Relaxed structures: SrPtIn2

Shear strain was applied to SrPtIn2 between [001] and [100]. The strain is the decrease of the right angle between them, in hundredths of a radian. Indices refer to the conventional cell of the ordered crystal (Cmcm). Only the atoms relaxed in the strained cells.

SrPtIn2 (Cmcm), +1.5% shear strain between [001] and [100], relaxed in PBE (VASP):
{"group": "C2/c", "cell": {"a": 4.536, "b": 11.091, "c": 8.017, "beta": 90.86}, "sites": [["In", "8f", 0.0005, 0.3483, 0.9462], ["Pt", "4e", 0, 0.2204, 0.25], ["Sr", "4e", 0, 0.0615, 0.75]]}

SrPtIn2 (Cmcm), +3% shear strain between [001] and [100], relaxed in PBE (VASP):
{"group": "C2/c", "cell": {"a": 4.537, "b": 11.091, "c": 8.018, "beta": 91.72}, "sites": [["In", "8f", 0.001, 0.3483, 0.9462], ["Pt", "4e", 0, 0.2206, 0.25], ["Sr", "4e", 0, 0.0614, 0.75]]}

SrPtIn2 (Cmcm), +4.5% shear strain between [001] and [100], relaxed in PBE (VASP):
{"group": "C2/c", "cell": {"a": 4.537, "b": 11.091, "c": 8.019, "beta": 92.58}, "sites": [["In", "8f", 0.0015, 0.3483, 0.9462], ["Pt", "4e", 0, 0.2208, 0.25], ["Sr", "4e", 0, 0.0612, 0.75]]}
